Relaxed structures: CaZnGe

One point defect at a time was put into CaZnGe: Ca vacancy; Ge vacancy; Zn-on-Ge antisite. The perfect cell has 24 atoms. Its lattice was held, and the atoms relaxed.

A neutral Ca vacancy in CaZnGe (P63/mmc), 24-atom cell, relaxed in r2SCAN:
{"group": "P-3m1", "cell": {"a": 8.514, "c": 8.263}, "sites": [["Ca", "1b", 0, 0, 0.5], ["Ca", "3e", 0, 0.5, 0], ["Ca", "3f", 0, 0.5, 0.5], ["Ge", "2d", "1/3", "2/3", 0.2419], ["Ge", "6i", 0.1677, 0.3355, 0.746], ["Zn", "2d", "1/3", "2/3", 0.7436], ["Zn", "6i", 0.1628, 0.3257, 0.2378]]}

A neutral Ca vacancy in CaZnGe (P63/mmc), 24-atom cell, relaxed in PBEsol:
{"group": "P-3m1", "cell": {"a": 8.495, "c": 8.051}, "sites": [["Ca", "1a", 0, 0, 0], ["Ca", "3e", 0, 0.5, 0], ["Ca", "3f", 0, 0.5, 0.5], ["Ge", "2d", "1/3", "2/3", 0.257], ["Ge", "6i", 0.1674, 0.3347, 0.7518], ["Zn", "2d", "1/3", "2/3", 0.7559], ["Zn", "6i", 0.163, 0.3259, 0.2644]]}

A neutral Ca vacancy in CaZnGe (P63/mmc), 24-atom cell, relaxed in r2SCAN+SOC:
{"group": "P-3m1", "cell": {"a": 8.515, "c": 8.259}, "sites": [["Ca", "1a", 0, 0, 0], ["Ca", "3e", 0, 0.5, 0], ["Ca", "3f", 0, 0.5, 0.5], ["Ge", "2d", "1/3", "2/3", 0.258], ["Ge", "6i", 0.1677, 0.3354, 0.7537], ["Zn", "2d", "1/3", "2/3", 0.756], ["Zn", "6i", 0.1628, 0.3257, 0.2623]]}

A neutral Ge vacancy in CaZnGe (P63/mmc), 24-atom cell, relaxed in r2SCAN:
{"group": "P-6m2", "cell": {"a": 8.514, "c": 8.263}, "sites": [["Ca", "2h", "1/3", "2/3", 0.2493], ["Ca", "6n", 0.3361, 0.168, 0.2514], ["Ge", "1e", "2/3", "1/3", 0], ["Ge", "3j", 0.1657, 0.3314, 0], ["Ge", "3k", 0.0003, 0.5001, 0.5], ["Zn", "1a", 0, 0, 0], ["Zn", "1f", "2/3", "1/3", 0.5], ["Zn", "3j", 0.5001, 0.0003, 0], ["Zn", "3k", 0.163, 0.3259, 0.5]]}

A neutral Ge vacancy in CaZnGe (P63/mmc), 24-atom cell, relaxed in PBEsol:
{"group": "P-6m2", "cell": {"a": 8.495, "c": 8.051}, "sites": [["Ca", "2h", "1/3", "2/3", 0.2503], ["Ca", "6n", 0.3365, 0.1682, 0.2488], ["Ge", "1f", "2/3", "1/3", 0.5], ["Ge", "3j", 0.0008, 0.5004, 0], ["Ge", "3k", 0.1654, 0.3309, 0.5], ["Zn", "1b", 0, 0, 0.5], ["Zn", "1e", "2/3", "1/3", 0], ["Zn", "3j", 0.1611, 0.3223, 0], ["Zn", "3k", 0.5001, 0.0002, 0.5]]}

A neutral Ge vacancy in CaZnGe (P63/mmc), 24-atom cell, relaxed in r2SCAN+SOC:
{"group": "P-6m2", "cell": {"a": 8.515, "c": 8.259}, "sites": [["Ca", "2i", "2/3", "1/3", 0.2505], ["Ca", "6n", 0.1654, 0.3307, 0.2484], ["Ge", "1b", 0, 0, 0.5], ["Ge", "3j", 0.3338, 0.1669, 0], ["Ge", "3k", 0.002, 0.501, 0.5], ["Zn", "1a", 0, 0, 0], ["Zn", "1d", "1/3", "2/3", 0.5], ["Zn", "3j", 0.0079, 0.5039, 0], ["Zn", "3k", 0.333, 0.1665, 0.5]]}

A neutral Zn-on-Ge antisite in CaZnGe (P63/mmc), 24-atom cell, relaxed in r2SCAN:
{"group": "P-6m2", "cell": {"a": 8.514, "c": 8.263}, "sites": [["Ca", "2h", "1/3", "2/3", 0.251], ["Ca", "6n", 0.3354, 0.1677, 0.2497], ["Ge", "1e", "2/3", "1/3", 0], ["Ge", "3j", 0.1665, 0.3329, 0], ["Ge", "3k", 0.0007, 0.5003, 0.5], ["Zn", "1a", 0, 0, 0], ["Zn", "1b", 0, 0, 0.5], ["Zn", "1f", "2/3", "1/3", 0.5], ["Zn", "3j", 0.0006, 0.5003, 0], ["Zn", "3k", 0.165, 0.3301, 0.5]]}

A neutral Zn-on-Ge antisite in CaZnGe (P63/mmc), 24-atom cell, relaxed in PBEsol:
{"group": "P-6m2", "cell": {"a": 8.495, "c": 8.051}, "sites": [["Ca", "2g", 0, 0, 0.2489], ["Ca", "6n", 0.0023, 0.5011, 0.2488], ["Ge", "1d", "1/3", "2/3", 0.5], ["Ge", "3j", 0.1659, 0.3319, 0], ["Ge", "3k", 0.3346, 0.1673, 0.5], ["Zn", "1c", "1/3", "2/3", 0], ["Zn", "1e", "2/3", "1/3", 0], ["Zn", "1f", "2/3", "1/3", 0.5], ["Zn", "3j", 0.337, 0.1685, 0], ["Zn", "3k", 0.1665, 0.3329, 0.5]]}

A neutral Zn-on-Ge antisite in CaZnGe (P63/mmc), 24-atom cell, relaxed in r2SCAN+SOC:
{"group": "P-6m2", "cell": {"a": 8.515, "c": 8.259}, "sites": [["Ca", "2i", "2/3", "1/3", 0.249], ["Ca", "6n", 0.1656, 0.3312, 0.2503], ["Ge", "1b", 0, 0, 0.5], ["Ge", "3j", 0.334, 0.167, 0], ["Ge", "3k", 0.0005, 0.5003, 0.5], ["Zn", "1a", 0, 0, 0], ["Zn", "1c", "1/3", "2/3", 0], ["Zn", "1d", "1/3", "2/3", 0.5], ["Zn", "3j", 0.0032, 0.5016, 0], ["Zn", "3k", 0.3339, 0.1669, 0.5]]}
